Relaxed structures: Ni3Sn

A uniaxial stress strained Ni3Sn along [001]. Positive strain is tensile. The atoms and the rest of the lattice relaxed, so that the only stress is the imposed one.

Ni3Sn (Pm-3m), -0.8% uniaxial strain along [001], relaxed in r2SCAN (our DFT code):
{"group": "P4/mmm", "cell": {"a": 3.699, "c": 3.659}, "sites": [["Ni", "1c", 0.5, 0.5, 0], ["Ni", "2e", 0, 0.5, 0.5], ["Sn", "1a", 0, 0, 0]]}

Ni3Sn (Pm-3m), -0.8% uniaxial strain along [001], relaxed in PBEsol (our DFT code):
{"group": "P4/mmm", "cell": {"a": 3.688, "c": 3.648}, "sites": [["Ni", "1c", 0.5, 0.5, 0], ["Ni", "2e", 0, 0.5, 0.5], ["Sn", "1a", 0, 0, 0]]}

Ni3Sn (Pm-3m), -0.8% uniaxial strain along [001], relaxed in SCAN+rVV10 (VASP):
{"group": "P4/mmm", "cell": {"a": 3.676, "c": 3.635}, "sites": [["Ni", "1c", 0.5, 0.5, 0], ["Ni", "2e", 0, 0.5, 0.5], ["Sn", "1a", 0, 0, 0]]}

Ni3Sn (Pm-3m), -0.8% uniaxial strain along [001], relaxed in r2SCAN+SOC (our DFT code):
{"group": "P4/mmm", "cell": {"a": 3.698, "c": 3.658}, "sites": [["Ni", "1c", 0.5, 0.5, 0], ["Ni", "2e", 0, 0.5, 0.5], ["Sn", "1a", 0, 0, 0]]}

Ni3Sn (Pm-3m), -0.8% uniaxial strain along [001], relaxed in HSE06 (our DFT code):
{"group": "P4/mmm", "cell": {"a": 3.695, "c": 3.655}, "sites": [["Ni", "1c", 0.5, 0.5, 0], ["Ni", "2e", 0, 0.5, 0.5], ["Sn", "1a", 0, 0, 0]]}

Ni3Sn (Pm-3m), -0.8% uniaxial strain along [001], relaxed in HISS (our DFT code):
{"group": "P4/mmm", "cell": {"a": 3.674, "c": 3.634}, "sites": [["Ni", "1c", 0.5, 0.5, 0], ["Ni", "2e", 0, 0.5, 0.5], ["Sn", "1a", 0, 0, 0]]}

Ni3Sn (Pm-3m), +0.8% uniaxial strain along [001], relaxed in r2SCAN (our DFT code):
{"group": "P4/mmm", "cell": {"a": 3.678, "c": 3.718}, "sites": [["Ni", "1c", 0.5, 0.5, 0], ["Ni", "2e", 0, 0.5, 0.5], ["Sn", "1a", 0, 0, 0]]}

Ni3Sn (Pm-3m), +0.8% uniaxial strain along [001], relaxed in PBEsol (our DFT code):
{"group": "P4/mmm", "cell": {"a": 3.667, "c": 3.707}, "sites": [["Ni", "1c", 0.5, 0.5, 0], ["Ni", "2e", 0, 0.5, 0.5], ["Sn", "1a", 0, 0, 0]]}

Ni3Sn (Pm-3m), +0.8% uniaxial strain along [001], relaxed in SCAN+rVV10 (VASP):
{"group": "P4/mmm", "cell": {"a": 3.654, "c": 3.693}, "sites": [["Ni", "1c", 0.5, 0.5, 0], ["Ni", "2e", 0, 0.5, 0.5], ["Sn", "1a", 0, 0, 0]]}

Ni3Sn (Pm-3m), +0.8% uniaxial strain along [001], relaxed in r2SCAN+SOC (our DFT code):
{"group": "P4/mmm", "cell": {"a": 3.678, "c": 3.717}, "sites": [["Ni", "1c", 0.5, 0.5, 0], ["Ni", "2e", 0, 0.5, 0.5], ["Sn", "1a", 0, 0, 0]]}

Ni3Sn (Pm-3m), +0.8% uniaxial strain along [001], relaxed in HSE06 (our DFT code):
{"group": "P4/mmm", "cell": {"a": 3.674, "c": 3.713}, "sites": [["Ni", "1c", 0.5, 0.5, 0], ["Ni", "2e", 0, 0.5, 0.5], ["Sn", "1a", 0, 0, 0]]}

Ni3Sn (Pm-3m), +0.8% uniaxial strain along [001], relaxed in HISS (our DFT code):
{"group": "P4/mmm", "cell": {"a": 3.654, "c": 3.693}, "sites": [["Ni", "1c", 0.5, 0.5, 0], ["Ni", "2e", 0, 0.5, 0.5], ["Sn", "1a", 0, 0, 0]]}

Ni3Sn (Pm-3m), +1.6% uniaxial strain along [001], relaxed in r2SCAN (our DFT code):
{"group": "P4/mmm", "cell": {"a": 3.669, "c": 3.747}, "sites": [["Ni", "1c", 0.5, 0.5, 0], ["Ni", "2e", 0, 0.5, 0.5], ["Sn", "1a", 0, 0, 0]]}

Ni3Sn (Pm-3m), +1.6% uniaxial strain along [001], relaxed in PBEsol (our DFT code):
{"group": "P4/mmm", "cell": {"a": 3.658, "c": 3.736}, "sites": [["Ni", "1c", 0.5, 0.5, 0], ["Ni", "2e", 0, 0.5, 0.5], ["Sn", "1a", 0, 0, 0]]}

Ni3Sn (Pm-3m), +1.6% uniaxial strain along [001], relaxed in LDA (VASP):
{"group": "P4/mmm", "cell": {"a": 3.623, "c": 3.701}, "sites": [["Ni", "1c", 0.5, 0.5, 0], ["Ni", "2e", 0, 0.5, 0.5], ["Sn", "1a", 0, 0, 0]]}

Ni3Sn (Pm-3m), +1.6% uniaxial strain along [001], relaxed in SCAN+rVV10 (VASP):
{"group": "P4/mmm", "cell": {"a": 3.644, "c": 3.723}, "sites": [["Ni", "1c", 0.5, 0.5, 0], ["Ni", "2e", 0, 0.5, 0.5], ["Sn", "1a", 0, 0, 0]]}

Ni3Sn (Pm-3m), +1.6% uniaxial strain along [001], relaxed in r2SCAN+SOC (our DFT code):
{"group": "P4/mmm", "cell": {"a": 3.669, "c": 3.747}, "sites": [["Ni", "1c", 0.5, 0.5, 0], ["Ni", "2e", 0, 0.5, 0.5], ["Sn", "1a", 0, 0, 0]]}

Ni3Sn (Pm-3m), +1.6% uniaxial strain along [001], relaxed in HSE06 (our DFT code):
{"group": "P4/mmm", "cell": {"a": 3.665, "c": 3.743}, "sites": [["Ni", "1c", 0.5, 0.5, 0], ["Ni", "2e", 0, 0.5, 0.5], ["Sn", "1a", 0, 0, 0]]}

Ni3Sn (Pm-3m), +1.6% uniaxial strain along [001], relaxed in HISS (our DFT code):
{"group": "P4/mmm", "cell": {"a": 3.644, "c": 3.722}, "sites": [["Ni", "1c", 0.5, 0.5, 0], ["Ni", "2e", 0, 0.5, 0.5], ["Sn", "1a", 0, 0, 0]]}

Ni3Sn (Pm-3m), +1.6% uniaxial strain along [001], other dimensions held, relaxed in r2SCAN (our DFT code):
{"group": "P4/mmm", "cell": {"a": 3.688, "c": 3.747}, "sites": [["Ni", "1c", 0.5, 0.5, 0], ["Ni", "2e", 0, 0.5, 0.5], ["Sn", "1a", 0, 0, 0]]}

Ni3Sn (Pm-3m), +1.6% uniaxial strain along [001], other dimensions held, relaxed in PBEsol (our DFT code):
{"group": "P4/mmm", "cell": {"a": 3.677, "c": 3.736}, "sites": [["Ni", "1c", 0.5, 0.5, 0], ["Ni", "2e", 0, 0.5, 0.5], ["Sn", "1a", 0, 0, 0]]}

Ni3Sn (Pm-3m), +1.6% uniaxial strain along [001], other dimensions held, relaxed in SCAN+rVV10 (VASP):
{"group": "P4/mmm", "cell": {"a": 3.664, "c": 3.723}, "sites": [["Ni", "1c", 0.5, 0.5, 0], ["Ni", "2e", 0, 0.5, 0.5], ["Sn", "1a", 0, 0, 0]]}

Ni3Sn (Pm-3m), +1.6% uniaxial strain along [001], other dimensions held, relaxed in r2SCAN+SOC (our DFT code):
{"group": "P4/mmm", "cell": {"a": 3.688, "c": 3.747}, "sites": [["Ni", "1c", 0.5, 0.5, 0], ["Ni", "2e", 0, 0.5, 0.5], ["Sn", "1a", 0, 0, 0]]}

Ni3Sn (Pm-3m), +1.6% uniaxial strain along [001], other dimensions held, relaxed in HSE06 (our DFT code):
{"group": "P4/mmm", "cell": {"a": 3.684, "c": 3.743}, "sites": [["Ni", "1c", 0.5, 0.5, 0], ["Ni", "2e", 0, 0.5, 0.5], ["Sn", "1a", 0, 0, 0]]}

Ni3Sn (Pm-3m), +1.6% uniaxial strain along [001], other dimensions held, relaxed in HISS (our DFT code):
{"group": "P4/mmm", "cell": {"a": 3.664, "c": 3.722}, "sites": [["Ni", "1c", 0.5, 0.5, 0], ["Ni", "2e", 0, 0.5, 0.5], ["Sn", "1a", 0, 0, 0]]}
